Relaxed structures: Cd5S2Se3

One point defect at a time was put into Cd5S2Se3: S vacancy; Cd interstitial. The perfect cell has 30 atoms. Its lattice was held, and the atoms relaxed.

Cd5S2Se3 (I-4m2), relaxed in r2SCAN:
{"group": "I-4m2", "cell": {"a": 4.269, "c": 30.075}, "sites": [["Cd", "2a", 0, 0, 0], ["Cd", "4e", 0, 0, 0.1979], ["Cd", "4e", 0, 0, 0.4061], ["S", "4f", 0, 0.5, 0.0469], ["Se", "2c", 0, 0.5, 0.25], ["Se", "4f", 0, 0.5, 0.6458]]}

A neutral S vacancy in Cd5S2Se3 (I-4m2), 30-atom cell, relaxed in r2SCAN:
29
Lattice="4.2693 4.2693 0 8.5387 -4.2693 0 2.1347 2.1347 -15.0375" pbc="T T T"
Cd 6.395 1.649 -14.766
S 4.146 2.066 -13.775
S 12.928 2.065 -13.84
S 8.571 2.108 -13.65
Cd 4.262 4.243 -12.358
Cd 8.629 -0.131 -12.299
Cd 8.481 4.275 -12.203
Se 6.438 -0.004 -10.738
Se 10.719 0 -10.686
Se 6.345 4.28 -10.661
Cd 6.398 2.118 -9.096
Cd 10.675 2.153 -9.099
Cd 10.69 -2.107 -9.048
Se 8.527 -2.032 -7.486
Se 4.291 2.189 -7.466
Se 8.539 2.179 -7.505
Cd 4.261 0.021 -5.881
Cd 12.878 0.111 -5.889
Cd 8.486 0.089 -5.833
Se 10.701 0.066 -4.358
Se 2.174 0.131 -4.238
Se 6.337 0.213 -4.231
Cd 6.434 -2.036 -2.83
Cd 2.493 2.295 -2.635
Cd 5.882 2.338 -2.56
S 8.649 -2.199 -1.492
S 8.417 2.075 -1.518
Cd 4.263 3.869 -0.553
Cd 8.568 -0.081 -0.109

A neutral S vacancy in Cd5S2Se3 (I-4m2), 30-atom cell, relaxed in PBEsol:
29
Lattice="4.2318 4.2318 0 8.4636 -4.2318 0 2.1159 2.1159 -14.91" pbc="T T T"
Cd 6.336 1.624 -14.648
S 4.101 2.044 -13.665
S 12.811 2.046 -13.727
S 8.494 2.085 -13.535
Cd 4.224 4.202 -12.26
Cd 8.547 -0.13 -12.198
Cd 8.405 4.234 -12.107
Se 6.378 -0.005 -10.646
Se 10.624 -0.002 -10.599
Se 6.286 4.241 -10.573
Cd 10.597 -2.09 -8.972
Cd 6.339 2.098 -9.018
Cd 10.58 2.131 -9.022
Se 8.452 -2.013 -7.422
Se 4.253 2.171 -7.395
Se 8.462 2.158 -7.439
Cd 4.221 0.018 -5.828
Cd 8.412 0.087 -5.78
Cd 12.766 0.115 -5.832
Se 10.608 0.059 -4.315
Se 2.157 0.143 -4.191
Se 6.28 0.216 -4.191
Cd 6.381 -2.019 -2.807
Cd 2.513 2.283 -2.589
Cd 5.825 2.326 -2.542
S 8.586 -2.179 -1.491
S 8.334 2.048 -1.518
Cd 4.222 3.853 -0.543
Cd 8.487 -0.083 -0.111

A neutral Cd interstitial in Cd5S2Se3 (I-4m2), 30-atom cell, relaxed in r2SCAN:
{"group": "F222", "cell": {"a": 6.038, "b": 18.113, "c": 30.075}, "sites": [["Cd", "4b", 0, 0, 0.5], ["Cd", "4d", 0.25, 0.25, 0.75], ["Cd", "8h", 0.25, 0.25, 0.1585], ["Cd", "8h", 0.25, 0.25, 0.553], ["Cd", "8i", 0.25, 0.0838, 0.25], ["Cd", "16k", 0.239, 0.0904, 0.0569], ["Cd", "16k", 0.2473, 0.082, 0.659], ["S", "8g", 0, 0, 0.2044], ["S", "16k", 0.0003, 0.1668, 0.2959], ["Se", "4a", 0, 0, 0], ["Se", "8f", 0, 0.1711, 0.5], ["Se", "8g", 0, 0, 0.3933], ["Se", "16k", 0.0098, 0.1689, 0.8926]]}

A neutral Cd interstitial in Cd5S2Se3 (I-4m2), 30-atom cell, relaxed in PBEsol:
{"group": "F222", "cell": {"a": 5.985, "b": 17.954, "c": 29.82}, "sites": [["Cd", "4b", 0, 0, 0.5], ["Cd", "4d", 0.25, 0.25, 0.75], ["Cd", "8h", 0.25, 0.25, 0.1586], ["Cd", "8h", 0.25, 0.25, 0.5528], ["Cd", "8i", 0.25, 0.0837, 0.25], ["Cd", "16k", 0.2382, 0.0903, 0.0569], ["Cd", "16k", 0.2471, 0.082, 0.659], ["S", "8g", 0, 0, 0.2044], ["S", "16k", 0.0002, 0.1668, 0.2959], ["Se", "4a", 0, 0, 0], ["Se", "8f", 0, 0.1706, 0.5], ["Se", "8g", 0, 0, 0.3935], ["Se", "16k", 0.0103, 0.1691, 0.8925]]}
